Crystal record: YReFe2Si2 (Cmmm)

This crystal was modelled from YReRu2Si2 (Cmmm; itself made from YRu3Si2 by substitution) by replacing Ru by Fe.

The geometry is from PBE (VASP, 450 eV cutoff) under symmetry constraints. Single-point runs followed with SCAN (GPAW) and all-electron LDA (FLEUR). Values from the machine-learned potential PET-OMat-S follow a separate relaxation.

Computing times, on virtual CPUs of a shared server
Method | k-points | One run
PBE (VASP) | 8×8×10 | not given
LDA (FLEUR) | 8×8×10 | 7.5 min on 8 CPUs
SCAN (GPAW) | 8×8×10 | not given
PET-OMat-S | n/a | under 1 s on 1 CPU
One run is the wall time to compute the 6-atom cell from scratch, at fixed geometry with those k-points, plus any analysis of its bands, orbitals and charges, which differs between methods.

The density of states is a broadened average over interpolated bands, and can be 20% or more from the value at the Fermi level itself. Bulk YReFe2Si2 was computed with parallel spins. At its relaxed geometry under PBE, the lower of two antiparallel starts ends within 15 meV per magnetic atom, so the true order is left open.

data_YReFe2Si2
_symmetry_space_group_name_H-M 'Cmmm'
_symmetry_Int_Tables_number 65
_cell_length_a 5.096
_cell_length_b 9.418
_cell_length_c 3.744
_cell_angle_alpha 90
_cell_angle_beta 90
_cell_angle_gamma 90
loop_
_atom_site_label
_atom_site_fract_x
_atom_site_fract_y
_atom_site_fract_z
Si1 0 0.3207 0
Y1 0 0 0
Fe1 0.25 0.25 0.5
Re1 0 0.5 0.5

Property | Method and value
Formation energy (eV/atom) | PBE gives −0.456, PET-OMat-S gives −0.468
Spin moment per atom (μB) | PBE gives 0.55, SCAN gives 0.65, LDA gives 0.43
Volume per atom (Å³) | PBE gives 14.98, PET-OMat-S gives 14.94
Bulk modulus (GPa) | PET-OMat-S gives 150
Density of states at E_F (states/eV per atom) | PBE gives 0.86, SCAN gives 0.56, LDA gives 1.09

It has no band gap in PBE, and the states at the Fermi level are mainly Fe d and Re d.

At 0 K, PET-OMat-S finds no imaginary vibration in a supercell of 48 atoms.